Computed properties of RuAsO4 (I41md)

The starting structure is a calculated one from the Alexandria database (agm002177193).

Method
We optimised the atoms and lattice with plane-wave PBEsol in our DFT code, keeping the symmetry. For comparison we relaxed it with the hybrid HSE06 (our DFT code) and the machine-learned potential PET-OMat-S.

Computing times, on virtual CPUs of a shared AMD EPYC server
Method | k-points | One run
PBEsol (our DFT code) | 7×7×7 | 31 s on 1 CPU
r2SCAN (our DFT code) | 7×7×7 | 35 s on 1 CPU
MS-B86bl (VASP) | 7×7×7 | not given
HSE06 (our DFT code) | 7×7×7 | 70 s on 6 CPUs
HISS (our DFT code) | 7×7×7 | 69 s on 6 CPUs
PET-OMat-S | n/a | under 1 s on 1 CPU
PBEsol+DMFT (w2dynamics) | 8×8×8 | not given
One run is the wall time to compute the 12-atom cell from scratch, at fixed geometry with those k-points, plus any analysis of its bands, orbitals and charges, which differs between methods. DMFT's k-points and times are for primitive cells, which can have fewer atoms, and one run covers its bands and all the iterations of its loop.

HSE06 tends to make a metal's bands too wide and its moments too large, so a GGA is often nearer to measurement. The density of states is a broadened average over interpolated bands, and can be 20% or more from the value at the Fermi level itself.

Structure
The crystal is tetragonal (I41md). Its primitive cell in POSCAR format:
RuAsO4
1.0
-3.1803 3.1803 3.0195
3.1803 -3.1803 3.0195
3.1803 3.1803 -3.0195
O As Ru
8 2 2
Direct
0.6749 0.4815 0.1934
0.2315 0.5381 0.3066
0.2881 0.4815 0.8066
0.2315 0.9249 0.6934
0.1917 0.9975 0.1941
0.7475 0.0534 0.3059
0.8034 0.9975 0.8059
0.7475 0.4417 0.6941
0.2425 0.2425 0
0.9925 0.4925 0.5
0.7502 0.7502 0
0.5002 0.0002 0.5

Properties
Property | PBEsol | HSE06 | PET-OMat-S
Formation energy (eV/atom) | −1.123 | −1.039 | n/a
Volume per atom (Å³) | 10.18 | 9.87 | 10.60
Bulk modulus (GPa) | 205 | n/a | 152
Density of states within 0.4 eV of E_F (states/eV per atom) | 0.39 | 0.21 | n/a
Shear modulus (GPa) | 106 | n/a | 102
Debye temperature from elasticity (K) | 618 | n/a | 606

It has no band gap in PBEsol, and the states at the Fermi level are mainly Ru d and O p. It has none in HSE06 or HISS either. The hybrid HSE06 in the program VASP has no result, as it failed a test of convergence. Dynamical mean-field theory (PBEsol+DMFT in w2dynamics; U = 4.8 eV and J = 0.62 eV on Ru d; a static U of 2 eV on As p and 8 eV on O p) describes the paramagnet at 600 K. Such results depend on U and J, and some true Mott insulators stay metals. The paramagnet is a bad metal, in which d electrons of Ru scatter too strongly to form quasiparticles, so it has no mass enhancement. It has unscreened d moments of up to 0.8 μB.

Stability
At 0 K, PBEsol finds no imaginary vibration at the zone centre.